Relaxed structures: TiVGe4

Films of TiVGe4 with (110) faces were cut to different thicknesses. Each has the bulk's composition, and bare surfaces. Indices refer to the conventional cell of the ordered crystal (F222). The in-plane lattice was held at the bulk's, and all atoms relaxed.

The (110) surface of TiVGe4 (F222), 4.2 Å film, relaxed in r2SCAN:
12
Lattice="4.9148 0 0 0 8.6594 0 0 0 16.5386" pbc="T T F"
Ge 4.202 4.73 6.797
Ge 1.77 6.106 6.755
Ge 1.2 2.583 7.312
Ge 3.686 8.24 7.26
Ti 3.651 2.157 7.707
V 1.202 8.657 7.776
V 2.528 4.327 8.762
Ti 0.079 6.487 8.832
Ge 2.529 6.913 9.227
Ge 0.043 3.91 9.278
Ge 4.443 0.4 9.742
Ge 1.96 1.776 9.784

The (110) surface of TiVGe4 (F222), 6.4 Å film, relaxed in r2SCAN:
18
Lattice="4.9148 0 0 0 8.6594 0 0 0 18.6556" pbc="T T F"
Ge 2.554 4.168 6.291
Ge 0.162 6.676 6.277
Ge 1.226 2.535 7.729
Ge 3.696 8.281 7.737
Ge 4.598 4.497 7.796
Ge 2.182 6.314 7.84
V 1.22 0.116 8.313
Ti 3.641 2.039 8.296
V 2.487 4.353 9.328
Ti 0.029 6.496 9.328
V 3.754 0.116 10.342
Ti 1.333 2.039 10.36
Ge 2.791 6.314 10.815
Ge 3.747 2.535 10.927
Ge 0.375 4.497 10.86
Ge 1.278 8.281 10.919
Ge 2.419 4.168 12.365
Ge 4.811 6.676 12.379

The (110) surface of TiVGe4 (F222), 8.5 Å film, spin-polarized, relaxed in r2SCAN:
24
Lattice="4.9148 0 0 0 8.6594 0 0 0 20.7725" pbc="T T F"
Ge 2.182 4.089 6.527
Ge 4.557 6.871 6.547
Ti 3.663 2.15 7.304
V 1.196 8.625 7.493
Ge 4.626 4.505 7.715
Ge 2.214 6.282 7.758
Ge 1.205 2.326 8.358
Ge 3.633 8.568 8.458
V 2.519 4.308 9.432
Ti 4.886 6.471 9.418
Ge 3.744 2.134 9.994
Ge 1.241 8.616 10.08
Ge 0.06 4.287 10.692
Ge 2.473 6.464 10.779
V 3.697 8.638 11.34
Ti 1.33 2.142 11.355
Ge 2.583 4.238 12.315
Ge 0.097 6.655 12.414
Ge 4.003 1.952 13.015
Ge 1.59 0.175 13.058
V 0.106 4.295 13.279
Ti 2.554 6.48 13.469
Ge 1.66 2.541 14.225
Ge 4.035 8.419 14.246
